MnCo2Zn (Fm-3m)

This crystal was modelled from MnCo2Al (Fm-3m) by replacing Al by Zn.

We optimised the atoms and lattice with plane-wave r2SCAN in our DFT code, keeping the symmetry. For comparison we relaxed it with the hybrid HSE06 (our DFT code) and PBEsol (our DFT code).

Computing times, on virtual CPUs of a shared AMD EPYC server
Method | k-points | One run
r2SCAN (our DFT code) | 12×12×12 | 47 s on 1 CPU
r2SCAN (VASP) | 12×12×12 | not given
PBEsol (our DFT code) | 12×12×12 | 34 s on 1 CPU
r2SCAN (our DFT code, second run) | 12×12×12 | 29 s on 1 CPU
OFR2 (VASP) | 12×12×12 | not given
HSE06 (our DFT code) | 10×10×10 | 33 s on 8 CPUs
PBEsol+DMFT (w2dynamics) | 18×18×18 | not given
One run is the wall time to compute the 4-atom cell from scratch, at fixed geometry with those k-points, plus any analysis of its bands, orbitals and charges, which differs between methods. DMFT's k-points and times are for primitive cells, which can have fewer atoms, and one run covers its bands and all the iterations of its loop.

r2SCAN tends to overstate a metal's moments. The formation energy's elemental references include antiferromagnetic fcc Mn. HSE06 tends to make a metal's bands too wide and its moments too large, so a GGA is often nearer to measurement. The density of states is a broadened average over interpolated bands, and can be 20% or more from the value at the Fermi level itself. Bulk MnCo2Zn was computed with parallel spins. At its relaxed geometry under PBEsol, one antiparallel start ends about 25 meV per magnetic atom higher, and no other order was tried. That test may not hold for r2SCAN, which finds much larger moments.

Property | r2SCAN | HSE06 | PBEsol
Formation energy (eV/atom) | 0.001 | n/a | 0.003
Spin moment per atom (μB) | 1.47 | 1.84 | 0.81
Volume per atom (Å³) | 11.81 | n/a | 10.97
Bulk modulus (GPa) | 135 | n/a | 215
Density of states at E_F (states/eV per atom) | 1.00 | 0.32 | 0.99
Shear modulus (GPa) | 73 | n/a | 73

It has no band gap in r2SCAN, and the states at the Fermi level are mainly Co d. It has none in HSE06 either. Dynamical mean-field theory (PBEsol+DMFT in w2dynamics; U = 7.3 eV and J = 0.88 eV on Co d; U = 6 eV and J = 0.76 eV on Mn d) describes the paramagnet at 600 K. Such results depend on U and J. The paramagnet is a bad metal, in which d electrons of Mn scatter too strongly to form quasiparticles, so it has no mass enhancement. It has unscreened d moments of up to 3.2 μB.

At 0 K, PBEsol finds no imaginary vibration at the zone centre.

data_MnCo2Zn
_symmetry_space_group_name_H-M 'Fm-3m'
_symmetry_Int_Tables_number 225
_cell_length_a 5.738
_cell_length_b 5.738
_cell_length_c 5.738
_cell_angle_alpha 90
_cell_angle_beta 90
_cell_angle_gamma 90
loop_
_atom_site_label
_atom_site_fract_x
_atom_site_fract_y
_atom_site_fract_z
Zn1 0 0 0.5
Mn1 0 0 0
Co1 0.25 0.25 0.25